Relaxed structures: SnSi3O8

In SnSi3O8, every Sn atom was replaced by Ti, Ge or Hf. Each began in the structure of SnSi3O8, and the atoms and the lattice relaxed within its symmetry.

TiSi3O8 (C2/m), relaxed in LDA (GPAW):
{"group": "C2/m", "cell": {"a": 8.502, "b": 5.509, "c": 4.275, "beta": 90.73}, "sites": [["O", "4i", 0.1545, 0, 0.1695], ["O", "4i", 0.1546, 0.5, 0.2049], ["O", "8j", 0.1009, 0.2668, 0.7007], ["Si", "2d", 0, 0.5, 0.5], ["Si", "4e", 0.25, 0.25, 0], ["Ti", "2c", 0, 0, 0.5]]}

GeSi3O8 (C2/m), held on the lattice of SnSi3O8, relaxed in r2SCAN (VASP):
{"group": "C2/m", "cell": {"a": 8.559, "b": 5.666, "c": 4.347, "beta": 91.71}, "sites": [["Ge", "2c", 0, 0, 0.5], ["O", "4i", 0.1539, 0, 0.1756], ["O", "4i", 0.1559, 0.5, 0.1957], ["O", "8j", 0.0993, 0.262, 0.6953], ["Si", "2d", 0, 0.5, 0.5], ["Si", "4e", 0.25, 0.25, 0]]}

GeSi3O8 (C2/m), held on the lattice of SnSi3O8, relaxed in PBEsol (VASP):
{"group": "C2/m", "cell": {"a": 8.576, "b": 5.681, "c": 4.359, "beta": 91.63}, "sites": [["Ge", "2c", 0, 0, 0.5], ["O", "4i", 0.1539, 0, 0.175], ["O", "4i", 0.1559, 0.5, 0.1956], ["O", "8j", 0.0993, 0.262, 0.6951], ["Si", "2d", 0, 0.5, 0.5], ["Si", "4e", 0.25, 0.25, 0]]}

GeSi3O8 (C2/m), held on the lattice of SnSi3O8, relaxed in LDA (GPAW):
{"group": "C2/m", "cell": {"a": 8.519, "b": 5.648, "c": 4.327, "beta": 91.5}, "sites": [["Ge", "2c", 0, 0, 0.5], ["O", "4i", 0.1535, 0, 0.176], ["O", "4i", 0.1556, 0.5, 0.1959], ["O", "8j", 0.0995, 0.2618, 0.6953], ["Si", "2d", 0, 0.5, 0.5], ["Si", "4e", 0.25, 0.25, 0]]}
